Relaxed structures: URhAl

The amount of Ru in URhAl was varied, by putting it in place of one Rh atom (next to 6 Al and 3 U) in cells of 27 and 18 atoms. In each cell the atoms and the lattice relaxed.

Ru substituting for Rh (next to 6 Al and 3 U) in URhAl (P-62m), 11.1% Ru, spin-polarized, relaxed in PBEsol:
{"group": "R3m", "cell": {"a": 11.577, "c": 12.472}, "sites": [["Al", "9b", 0.0779, 0.1558, 0.001], ["Al", "9b", 0.0784, 0.1567, 0.6653], ["Al", "9b", 0.0786, 0.1572, 0.3337], ["Rh", "3a", 0, 0, 0.1678], ["Rh", "3a", 0, 0, 0.499], ["Rh", "18c", 0.0001, 0.3338, 0.6667], ["Ru", "3a", 0, 0, 0.8331], ["U", "9b", 0.1904, 0.3807, 0.8339], ["U", "9b", 0.1908, 0.3816, 0.1664], ["U", "9b", 0.193, 0.3859, 0.4997]]}

Ru substituting for Rh (next to 6 Al and 3 U) in URhAl (P-62m), 16.7% Ru, spin-polarized, relaxed in PBEsol:
{"group": "P-62m", "cell": {"a": 6.67, "c": 8.34}, "sites": [["Al", "6i", 0, 0.2347, 0.2499], ["Rh", "1b", 0, 0, 0.5], ["Rh", "4h", "1/3", "2/3", 0.2512], ["Ru", "1a", 0, 0, 0], ["U", "3f", 0, 0.5766, 0], ["U", "3g", 0, 0.5723, 0.5]]}
